Relaxed structures: AsOF

One point defect at a time was put into AsOF: As vacancy; H interstitial. The perfect cell has 36 atoms. Its lattice was held, and the atoms relaxed.

AsOF (P21), relaxed in LDA (CP2K):
{"group": "P2_1", "cell": {"a": 3.77, "b": 4.28, "c": 5.42, "beta": 96.21}, "sites": [["As", "2a", 0.3378, 0.5199, 0.3044], ["F", "2a", 0.3411, 0.8195, 0.8686], ["O", "2a", 0.2846, 0.1821, 0.4944]]}

A neutral As vacancy in AsOF (P21), 36-atom cell, spin-polarized, relaxed in rVV10 (our DFT code):
35
Lattice="4.228 4.408 -5.8312 4.0668 -4.5973 -5.7996 -7.7419 4.6252 -5.002" pbc="T T T"
O 1.166 4.007 -15.784
F 1.403 3.357 -12.136
F -2.635 3.814 -11.996
As 0.172 4.348 -11.204
As -0.085 0.044 -11.148
O 3.991 2.708 -10.396
O 1.559 5.243 -10.373
O -2.385 5.632 -10.103
O 5.395 0.43 -9.998
O 1.402 0.734 -9.978
O -0.092 3.05 -9.953
O -2.025 0.578 -9.671
O -3.744 3.118 -9.705
As 5.288 2.054 -9.238
As 1.314 2.225 -9.004
As -2.394 7.049 -8.943
As -2.54 2.266 -8.686
F -4.14 6.771 -8.509
F 0.164 5.891 -8.207
F 4.003 1.616 -7.989
F -3.808 1.376 -7.758
F 0.112 1.564 -7.774
F 1.317 -0.998 -6.657
F -2.861 4.197 -6.571
F -5.444 4.259 -6.642
F 1.57 3.622 -6.394
As 3.985 -0.011 -5.807
As -0.003 -0.246 -5.625
As 0.192 4.34 -5.47
O 1.263 0.559 -4.552
O -0.23 2.84 -4.531
O -4.252 3.041 -4.532
As -2.853 2.292 -3.48
As 0.915 1.912 -3.389
F -0.508 1.114 -2.579

A neutral As vacancy in AsOF (P21), 36-atom cell, spin-polarized, relaxed in LDA (CP2K):
35
Lattice="4.0075 4.189 -5.7203 3.8543 -4.3698 -5.6903 -7.2677 4.3939 -4.857" pbc="T T T"
O 1.203 3.888 -15.443
F 1.312 3.09 -11.898
As 0.116 4.164 -11.042
As -0.058 0.143 -10.845
O 3.728 2.509 -10.222
O 1.537 4.969 -10.221
O -2.068 5.326 -9.94
O 5.22 0.377 -9.751
O -0.156 2.891 -9.776
O 1.402 0.692 -9.706
O -1.794 0.655 -9.494
O -3.587 3.032 -9.41
As 5.047 1.995 -9.042
As 1.313 2.221 -8.816
As -2.101 6.722 -8.774
F -3.869 6.388 -8.515
As -2.294 2.31 -8.441
F 0.236 5.468 -8.041
F 3.743 1.503 -7.842
F 0.157 1.539 -7.573
F -3.477 1.311 -7.537
F 4.715 -0.865 -6.861
F 1.268 -0.992 -6.529
F -5.189 4.143 -6.452
F -2.655 3.958 -6.352
F 1.627 3.35 -6.179
As 3.7 0.074 -5.699
As -0.038 -0.221 -5.524
As 0.255 4.117 -5.345
O 1.245 0.441 -4.412
O -0.21 2.646 -4.412
O -4.067 2.915 -4.355
As -2.61 2.177 -3.379
As 0.911 1.764 -3.243
F -0.547 0.953 -2.538

A neutral H interstitial in AsOF (P21), 36-atom cell, spin-polarized, relaxed in rVV10 (our DFT code):
37
Lattice="4.228 4.408 -5.8312 4.0668 -4.5973 -5.7996 -7.7419 4.6252 -5.002" pbc="T T T"
As 0.485 4.454 -16.508
F 1.079 3.629 -12.5
F -2.621 3.638 -12.048
As 0.026 4.495 -11.264
As 4.276 -0.14 -11.224
As 0.253 -0.089 -10.966
O 3.806 2.775 -10.675
O 1.558 5.18 -10.476
O 5.584 0.774 -10.285
O -0.122 3.026 -10.192
O -2.464 5.323 -10.054
O 1.526 0.817 -9.981
O -4.09 3.13 -9.893
O -2.493 0.903 -9.616
O -3.891 7.648 -9.597
As 5.204 2.388 -9.524
As 1.253 2.387 -9.126
As -2.77 2.475 -8.76
As -2.559 6.639 -8.804
F 4.031 1.699 -8.29
F 0.322 5.553 -8.139
F 0.032 1.687 -7.935
F -3.785 5.726 -7.781
F -4.078 1.849 -7.629
F 1.291 -1.012 -6.89
F 1.507 3.542 -6.381
As -0.415 -0.54 -6.304
F -2.483 3.706 -6.135
As 3.887 -0.081 -6.003
F -6.483 3.777 -5.788
H 1.466 1.575 -5.675
O 1.646 1.032 -4.876
O -0.018 3.102 -4.245
O -4.035 3.093 -4.047
As 1.325 2.13 -3.427
As -2.678 2.045 -3.344
F 0.125 0.948 -2.705

A neutral H interstitial in AsOF (P21), 36-atom cell, spin-polarized, relaxed in LDA (CP2K):
37
Lattice="4.0075 4.189 -5.7203 3.8543 -4.3698 -5.6903 -7.2677 4.3939 -4.857" pbc="T T T"
F 1.009 3.374 -12.25
F -2.431 3.372 -11.752
As 7.739 -0.096 -11.281
As 0.004 4.316 -11.053
As 4.023 -0.073 -10.972
As 0.243 -0.05 -10.735
O 3.64 2.628 -10.442
O 1.576 4.895 -10.291
O 5.396 0.711 -10.05
O -0.145 2.865 -9.981
O 1.557 0.772 -9.775
O -2.237 5.061 -9.833
O -3.89 2.978 -9.652
O -2.236 0.869 -9.388
As 5.027 2.309 -9.284
O -3.695 7.294 -9.329
As 1.262 2.331 -8.939
As -2.513 2.433 -8.556
As -2.324 6.346 -8.573
F 3.835 1.565 -8.122
F 0.314 5.165 -8.012
F 0.063 1.569 -7.788
F -3.526 5.357 -7.613
F -3.788 1.751 -7.436
F 1.26 -1.01 -6.769
F 1.429 3.296 -6.227
As -0.38 -0.425 -6.125
F -2.305 3.468 -5.97
As 3.611 -0.031 -5.917
H 1.467 1.658 -5.57
F -6.113 3.532 -5.598
O 1.584 1.004 -4.827
O -0.068 2.957 -4.121
O -3.845 2.919 -3.94
As 1.324 2.049 -3.336
As -2.465 1.935 -3.244
F 0.17 0.817 -2.67
